Sr2CaP2O8 (R-3m)

The starting structure is a calculated one, made by putting other elements into a structure from the Materials Project or the Crystallography Open Database and relaxing it with the learned potential PET-OMat.

Method
VASP relaxed the cell in r2SCAN, with PBE PAW potentials (O, P, Ca_sv, Sr_sv), a 520 eV cutoff, Gaussian smearing of 0.02 eV. That geometry also served for G0W0@r2SCAN (VASP). A copy was also relaxed with PBEsol (VASP).

Computing times, on virtual CPUs of a shared Intel Xeon server
Method | k-points | One run
r2SCAN (VASP) | 6×6×6 | not given
PBEsol (VASP) | 6×6×6 | not given
r2SCAN+D4 (VASP) | 6×6×6 | not given
TASK (GPAW) | 6×6×6 | 4.8 min on 8 CPUs
r2SCAN0 (VASP) | 3×3×3 | not given
HSE06 (VASP) | 4×4×4 | not given
G0W0@r2SCAN (VASP) | 3×3×3 | not given
evGW@r2SCAN (VASP) | 3×3×3 | not given
G0W0+BSE (VASP) | 5×5×5 | not given
One run is the wall time to compute the 13-atom cell from scratch, at fixed geometry with those k-points, plus any analysis of its bands, orbitals and charges, which differs between methods. Semilocal runs correct the energies, forces and stresses of r2SCAN0 (VASP) for a coarse k-mesh, and a single run's time leaves them out. The time of a method with +BSE in its name includes its semilocal bands and screening, but not the run whose gap it borrows.

The G0W0@r2SCAN gap is rough, as its basis and k-mesh aren't fully converged. The formation energy's elemental references include orthorhombic P.

Structure
The crystal is trigonal (R-3m). Its primitive cell in fractional coordinates:
a, b, c = 5.35, 5.35, 7.204 Å; α, β, γ = 111.8°, 90°, 60°
O 0.326 0.3479 0.0219
O 0.674 0.6521 0.9781
O 0.2549 0.0181 0.2912
O 0.7451 0.9819 0.7088
O 0.7269 0.0181 0.2912
O 0.2731 0.9819 0.7088
O 0.7269 0.5462 0.2912
O 0.2731 0.4538 0.7088
P 0.4038 0.1925 0.7887
P 0.5962 0.8075 0.2113
Ca 0 0 0
Sr 0.2047 0.5905 0.3858
Sr 0.7953 0.4095 0.6142

Stability
At 0 K, PBEsol finds it unstable, with imaginary vibration at the zone centre (down to 30i cm⁻¹).

Properties
Property | r2SCAN | G0W0@r2SCAN | PBEsol
Band gap (eV) | 6.35 | 8.53 | 5.50
Formation energy (eV/atom) | −3.188 | n/a | −2.995
Volume per atom (Å³) | 12.41 | n/a | 12.29
Bulk modulus (GPa) | 102 | n/a | 100

In r2SCAN the gap is indirect; the valence edge is mainly O p. evGW@r2SCAN tends to overestimate gaps. The self-consistent evGW@r2SCAN in the program VASP gives a band gap of 9.20 eV. Excitons were added by the Bethe-Salpeter equation (G0W0+BSE, in VASP), on PBEsol bands moved rigidly to the gap of G0W0@r2SCAN. In tests, such excitons' binding energies lay up to 35% above those of published calculations. The ions are held still. In a polar crystal their screening weakens the real binding, at times severalfold if it is well under 1 eV. The equation's k-mesh and limited bands can put its refractive index 5% off, or 10% near the absorption edge. Too narrow a borrowed gap puts the excitons too low by as much, and an index too high. In G0W0+BSE, the lowest direct exciton's binding energy is 0.71 eV, the lowest bright exciton's energy is 8.00 eV and the mean refractive index at 589 nm is 1.74. The binding energy counts from the smallest direct gap, and that exciton is bright.